BaAlGaO4 (Cc)

This crystal was derived from BaAl2O4 (Ama2) by replacing 50% of the Al by Ga in an ordered pattern.

Structure relaxed by r2SCAN in our DFT code. Relaxed separately: the hybrid HSE06 (our DFT code) and PBEsol (our DFT code).

Computing times, on virtual CPUs of a shared AMD EPYC server
Method | k-points | One run
r2SCAN (our DFT code) | 3×6×6 | 1.9 min on 1 CPU
PBEsol (our DFT code) | 3×6×6 | 52 s on 1 CPU
r2SCAN+D4 (our DFT code) | 3×6×6 | 46 s on 1 CPU
DD-RSH-CAM (VASP) | 2×3×3 | not given
HSE06 (our DFT code) | 2×3×3 | 67 s on 1 CPU
One run is the wall time to compute the 14-atom cell from scratch, at fixed geometry with those k-points, plus any analysis of its bands, orbitals and charges, which differs between methods. One run of DD-RSH-CAM (VASP) leaves out the run for its permittivity. Semilocal runs correct the energies, forces and stresses of HSE06 (our DFT code) for a coarse k-mesh, and a single run's time leaves them out.

The HSE06 k-mesh is coarse, which can put its gap about 0.05 eV off.

data_BaAlGaO4
_symmetry_space_group_name_H-M 'Cc'
_symmetry_Int_Tables_number 9
_cell_length_a 5.244
_cell_length_b 9.233
_cell_length_c 8.851
_cell_angle_alpha 90
_cell_angle_beta 90.06
_cell_angle_gamma 90
loop_
_atom_site_label
_atom_site_fract_x
_atom_site_fract_y
_atom_site_fract_z
O1 0.1454 0.5032 0.0015
O2 0.0889 0.6906 0.2461
O3 0.1631 0.1827 0.4656
O4 0.1798 0.1735 0.0328
Ga1 0.0112 0.6723 0.4475
Al1 0.0129 0.67 0.0548
Ba1 0.4943 0.4966 0.2517

Property | r2SCAN | HSE06 | PBEsol
Band gap (eV) | 4.19 | 5.27 | 3.54
Formation energy (eV/atom) | −2.882 | −2.739 | −2.674
Volume per atom (Å³) | 15.30 | 15.36 | 15.14
Mean static permittivity | 10.5 | n/a | 12.3
Bulk modulus (GPa) | n/a | 84 | 83
Harmonic-mean electron mass (m_e) | 0.431 | 0.422 | 0.405

In r2SCAN the gap is direct; the valence edge is mainly O p. The hybrid DD-RSH-CAM in the program VASP disagrees on the band gap, giving 7.33 eV. AK13 in the program VASP disagrees on the harmonic-mean electron mass, giving 0.565 m_e.

A sample of this composition has been made, with a cell that fits P6322 (Kahlenberg et al., 2002).

At 0 K, r2SCAN finds no imaginary vibration at the zone centre. Its r2SCAN energy of mixing from BaAl2O4 and BaGa2O4 in the Ama2 structure is +4 meV/atom.